Relaxed structures: In2AlP2As

Films of In2AlP2As with (11-20) faces were cut to different thicknesses. Each has the bulk's composition, and bare surfaces. Indices refer to the conventional cell of the ordered crystal (P3m1). The in-plane lattice was held at the bulk's, and all atoms relaxed.

The (11-20) surface of In2AlP2As (P3m1), 4.2 Å film, relaxed in PBE (GPAW):
12
Lattice="10.1948 0 0 0 7.1858 0 0 0 15.0763" pbc="T T F"
As 2.404 3.8 6.057
P 9.088 1.294 6.266
P 5.961 6.226 6.506
In 0.03 3.384 7.158
Al 6.979 1.028 7.255
In 3.574 5.825 7.289
In 3.574 2.232 7.787
Al 6.979 4.621 7.821
In 0.03 6.977 7.918
P 5.961 2.633 8.57
P 9.088 4.887 8.811
As 2.404 0.207 9.019

The (11-20) surface of In2AlP2As (P3m1), 6.2 Å film, relaxed in PBE (GPAW):
18
Lattice="10.1948 0 0 0 7.1858 0 0 0 17.1526" pbc="T T F"
As 2.587 3.518 6.1
P 9.136 1.164 6.254
P 6.13 6.055 6.484
In 0.026 3.401 6.783
In 3.618 5.831 6.797
Al 6.935 1.025 7.019
As 2.37 0.18 8.576
In 9.877 0.183 8.576
P 5.986 2.598 8.576
In 3.351 2.652 8.576
P 9.13 4.898 8.576
Al 6.724 4.988 8.576
Al 6.935 1.025 10.133
In 0.026 3.401 10.37
In 3.618 5.831 10.355
P 6.13 6.055 10.668
P 9.136 1.164 10.899
As 2.587 3.518 11.053

The (11-20) surface of In2AlP2As (P3m1), 8.3 Å film, relaxed in PBE (GPAW):
24
Lattice="10.1948 0 0 0 7.1858 0 0 0 19.2288" pbc="T T F"
As 2.554 3.542 6.004
P 9.139 1.164 6.239
P 6.137 6.051 6.542
In 0.047 3.361 6.891
In 3.641 5.761 6.902
Al 6.989 0.988 7.147
In 3.425 2.542 8.343
In 9.988 0.088 8.421
Al 6.745 4.916 8.545
As 2.447 0.11 8.644
P 9.136 4.86 8.632
P 6.02 2.546 8.651
P 9.136 1.267 10.597
As 2.447 3.703 10.585
P 6.02 6.139 10.578
Al 6.745 1.323 10.684
In 9.988 3.681 10.808
In 3.425 6.135 10.886
Al 6.989 4.581 12.082
In 3.641 2.168 12.326
In 0.047 6.954 12.337
P 6.137 2.458 12.687
P 9.139 4.757 12.99
As 2.554 7.135 13.225
